Crystal record: RuCu2O2F4 (C2/m)

This crystal was derived from RuAg2O2F4 (C2/m) by replacing Ag by Cu.

Structure relaxed by PBEsol in the program GPAW. Also run on that structure: the hybrid HSE06 (VASP). Relaxed separately: local-orbital LDA+U (SIESTA; U = 4.5 eV on Cu 3d).

Computing times, on virtual CPUs of a shared Intel Xeon server
Method | k-points | One run
PBEsol (GPAW) | 6×6×6 | 2.8 min on 4 CPUs
LDA+U (SIESTA) | 6×6×6 | not given
r2SCAN (VASP) | 6×6×6 | not given
SOGGA11-X (VASP) | 3×3×3 | not given
HSE06 (VASP) | 3×3×3 | not given
One run is the wall time to compute the 9-atom cell from scratch, at fixed geometry with those k-points, plus any analysis of its bands, orbitals and charges, which differs between methods.

A machine-learned potential finds that this structure, once disturbed, distorts and gains at least 14 meV per atom. Optical values are for the mean permittivity over polarisations, from direct transitions, broadened by 0.1 eV or more, and lack excitons, local fields and phonons. They have a k-mesh of their own (10×10×10), which can leave them a few per cent off. For HSE06 they come from the transitions of PBEsol, all moved by the difference between the direct gaps, which can jump by a few tenths of an eV where that gap changes its k-point or its bands. The onset of absorption is not the band gap. In tests on known crystals, it was typically 23% too low in PBEsol and 8% too low in r2SCAN, but 9% too high with the hybrid HSE06.

The crystal is monoclinic (C2/m). Its primitive cell in extended XYZ format, in Å:
9
Lattice="4.504 2.7641 -2.679 4.504 2.7641 2.679 0.0046 -5.1056 0" pbc="T T T"
O 1.355 -1.111 0
O 7.658 1.534 0
F 5.466 -1.213 -1.357
F 3.547 1.635 1.357
F 3.547 1.635 -1.357
F 5.466 -1.213 1.357
Ru 0 0 0
Cu 2.32 -2.597 0
Cu 6.692 3.02 0

At 0 K, the machine-learned potential SevenNet-0 finds almost no stiffness against one strain.

Property | Method and value
Band gap (eV) | PBEsol gives 0.56, HSE06 gives 1.39, LDA+U gives 0.44
Formation energy (eV/atom) | PBEsol gives −1.200
Volume per atom (Å³) | PBEsol gives 13.70, LDA+U gives 12.37
Onset of strong absorption (10 per μm), in eV | PBEsol gives 0.79, HSE06 gives 1.53

In PBEsol the gap is indirect; the valence edge is mainly Cu d and Ru d; the conduction edge is mainly Ru d, Cu d and O p. SOGGA11-X typically makes a semiconductor's gap 1.6 eV too wide. The hybrid SOGGA11-X in the program VASP disagrees on the band gap, giving 3.00 eV. The Bethe-Salpeter method HSE06+BSE in the program VASP has no result, as its attraction between an electron and a hole came out nearly as large as the gap, or larger.